Relaxed structures: WMoSi4

Films of WMoSi4 with (110) faces were cut to different thicknesses. Each has the bulk's composition, and bare surfaces. The in-plane lattice was held at the bulk's, and all atoms relaxed.

WMoSi4 (P4/mmm), relaxed in r2SCAN (VASP):
{"group": "P4/mmm", "cell": {"a": 3.208, "c": 7.812}, "sites": [["Mo", "1d", 0.5, 0.5, 0.5], ["Si", "2g", 0, 0, 0.3355], ["Si", "2h", 0.5, 0.5, 0.1655], ["W", "1a", 0, 0, 0]]}

The (110) surface of WMoSi4 (P4/mmm), 4.5 Å film, relaxed in r2SCAN (VASP):
12
Lattice="7.8125 0 0 0 4.5373 0 0 0 15.2616" pbc="T T F"
Si 1.275 0 6.326
Si 6.537 0 6.326
Mo 3.906 0 6.504
Si 2.629 2.269 6.613
Si 5.184 2.269 6.613
W 0 2.269 6.739
W 0 0 8.522
Si 2.629 0 8.649
Si 5.184 0 8.649
Mo 3.906 2.269 8.758
Si 1.275 2.269 8.936
Si 6.537 2.269 8.936

The (110) surface of WMoSi4 (P4/mmm), 6.8 Å film, relaxed in r2SCAN (VASP):
18
Lattice="7.8125 0 0 0 4.5373 0 0 0 17.5232" pbc="T T F"
Si 1.268 0 6.457
Si 6.544 0 6.457
Si 2.625 2.269 6.521
Si 5.187 2.269 6.521
Mo 3.906 0 6.577
W 0 2.269 6.606
W 0 0 8.762
Si 2.629 0 8.762
Si 5.183 0 8.762
Si 1.289 2.269 8.762
Mo 3.906 2.269 8.762
Si 6.523 2.269 8.762
Mo 3.906 0 10.947
W 0 2.269 10.917
Si 2.625 2.269 11.002
Si 5.187 2.269 11.002
Si 1.268 0 11.066
Si 6.544 0 11.066

The (110) surface of WMoSi4 (P4/mmm), 9.0 Å film, relaxed in r2SCAN (VASP):
24
Lattice="7.8125 0 0 0 4.5373 0 0 0 19.7848" pbc="T T F"
Si 1.259 0 6.45
Si 6.553 0 6.45
Si 2.64 2.269 6.509
Si 5.173 2.269 6.509
Mo 3.906 0 6.578
W 0 2.269 6.604
Si 2.62 0 8.731
Si 5.192 0 8.731
W 0 0 8.768
Si 1.299 2.269 8.751
Mo 3.906 2.269 8.78
Si 6.513 2.269 8.751
Si 1.299 0 11.034
Mo 3.906 0 11.005
Si 6.513 0 11.034
W 0 2.269 11.017
Si 2.62 2.269 11.054
Si 5.192 2.269 11.054
W 0 0 13.181
Mo 3.906 2.269 13.207
Si 2.64 0 13.276
Si 5.173 0 13.276
Si 1.259 2.269 13.334
Si 6.553 2.269 13.334
